Relaxed structures: CdSnP2

In CdSnP2, one Sn atom in 8 was replaced by Si or Ta. All runs used one cell of 32 atoms, in which the atoms and the lattice relaxed.

Si substituting for Sn in CdSnP2 (I-42d), 1 in 8, relaxed in r2SCAN (VASP):
{"group": "I-4", "cell": {"a": 8.352, "c": 22.883}, "sites": [["Cd", "4e", 0, 0, 0.2449], ["Cd", "4f", 0, 0.5, 0.5006], ["Cd", "8g", 0.2441, 0.2462, 0.6226], ["P", "8g", 0.0023, 0.2502, 0.3112], ["P", "8g", 0.0037, 0.7533, 0.0625], ["P", "8g", 0.0042, 0.7742, 0.5558], ["P", "8g", 0.0055, 0.2595, 0.8161], ["Si", "2b", 0, 0, 0.5], ["Sn", "2a", 0, 0, 0], ["Sn", "2c", 0, 0.5, 0.25], ["Sn", "2d", 0, 0.5, 0.75], ["Sn", "8g", 0.243, 0.2452, 0.3772]]}

Si substituting for Sn in CdSnP2 (I-42d), 1 in 8, relaxed in PBEsol (VASP):
{"group": "I-4", "cell": {"a": 8.294, "c": 22.827}, "sites": [["Cd", "4e", 0, 0, 0.2449], ["Cd", "4f", 0, 0.5, 0.5006], ["Cd", "8g", 0.2437, 0.246, 0.6226], ["P", "8g", 0.0007, 0.2483, 0.3112], ["P", "8g", 0.0018, 0.7516, 0.0626], ["P", "8g", 0.0028, 0.7721, 0.5558], ["P", "8g", 0.0034, 0.2577, 0.8161], ["Si", "2b", 0, 0, 0.5], ["Sn", "2a", 0, 0, 0], ["Sn", "2c", 0, 0.5, 0.25], ["Sn", "2d", 0, 0.5, 0.75], ["Sn", "8g", 0.2433, 0.2454, 0.3771]]}

Ta substituting for Sn in CdSnP2 (I-42d), 1 in 8, spin-polarized, relaxed in r2SCAN (VASP):
{"group": "I-4", "cell": {"a": 8.371, "c": 23.165}, "sites": [["Cd", "4e", 0, 0, 0.2504], ["Cd", "4f", 0, 0.5, 0.5004], ["Cd", "8g", 0.2454, 0.2487, 0.6238], ["P", "8g", 0.001, 0.2537, 0.8126], ["P", "8g", 0.0016, 0.7539, 0.0622], ["P", "8g", 0.0044, 0.2543, 0.3127], ["P", "8g", 0.0099, 0.7649, 0.5599], ["Sn", "2a", 0, 0, 0], ["Sn", "2c", 0, 0.5, 0.25], ["Sn", "2d", 0, 0.5, 0.75], ["Sn", "8g", 0.2479, 0.7518, 0.1251], ["Ta", "2b", 0, 0, 0.5]]}

Ta substituting for Sn in CdSnP2 (I-42d), 1 in 8, spin-polarized, relaxed in PBEsol (VASP):
{"group": "I-4", "cell": {"a": 8.315, "c": 23.08}, "sites": [["Cd", "4e", 0, 0, 0.2502], ["Cd", "4f", 0, 0.5, 0.5003], ["Cd", "8g", 0.2448, 0.2482, 0.6235], ["P", "8g", 0, 0.2479, 0.0622], ["P", "8g", 0.0016, 0.7478, 0.8128], ["P", "8g", 0.0025, 0.2522, 0.3127], ["P", "8g", 0.0086, 0.7638, 0.5593], ["Sn", "2a", 0, 0, 0], ["Sn", "2c", 0, 0.5, 0.25], ["Sn", "2d", 0, 0.5, 0.75], ["Sn", "8g", 0.2481, 0.7519, 0.1251], ["Ta", "2b", 0, 0, 0.5]]}
